Crystal record: Cs4GaNbCl12 (R-3m)

Cs4GaNbCl12 was built from Cs4GaVCl12 (R-3m; itself made from Cs2TiCl6 by substitution) by replacing V by Nb.

Method
VASP relaxed the cell in PBEsol, with PBE PAW potentials (Cl, Ga_d, Nb_sv, Cs_sv), a 500 eV cutoff, Gaussian smearing of 0.02 eV. That geometry also served for the hybrid HSE03 (VASP). A copy was also relaxed with the machine-learned potential SevenNet-0.

Computing times, on virtual CPUs of a shared server
Method | k-points | One run
PBEsol (VASP) | 4×4×4 | 3.8 min on 12 CPUs
HSE03 (VASP) | 2×2×2 | 10 min on 16 CPUs
SevenNet-0 | n/a | under 1 s on 1 CPU
One run is the wall time to compute the 18-atom cell from scratch, at fixed geometry with those k-points, plus any analysis of its bands, orbitals and charges, which differs between methods.

Structure
data_Cs4GaNbCl12
_symmetry_space_group_name_H-M 'R-3m'
_symmetry_Int_Tables_number 166
_cell_length_a 7.287
_cell_length_b 7.287
_cell_length_c 35.588
_cell_angle_alpha 90
_cell_angle_beta 90
_cell_angle_gamma 120
loop_
_atom_site_label
_atom_site_fract_x
_atom_site_fract_y
_atom_site_fract_z
Cl1 0.026 0.513 0.1276
Cl2 0.3056 0.1528 0.0381
Nb1 0 0 0
Ga1 0 0 0.5
Cs1 0 0 0.1337
Cs2 0 0 0.385

Nb has 6 Cl at 2.36 Å; Ga has 6 Cl at 2.39 Å.

Properties
Property | PBEsol | HSE03 | SevenNet-0
Band gap (eV) | 0.72 | 1.55 | n/a
Formation energy (eV/atom) | −1.666 | n/a | −1.683
Volume per atom (Å³) | 30.30 | n/a | 34.83
Harmonic-mean hole mass (m_e) | 2.87 | n/a | n/a

In PBEsol the gap is direct; the valence edge is mainly Cl p; the conduction edge is mainly Nb d.

Stability
At 0 K, SevenNet-0 finds a vibration that is very soft or unstable.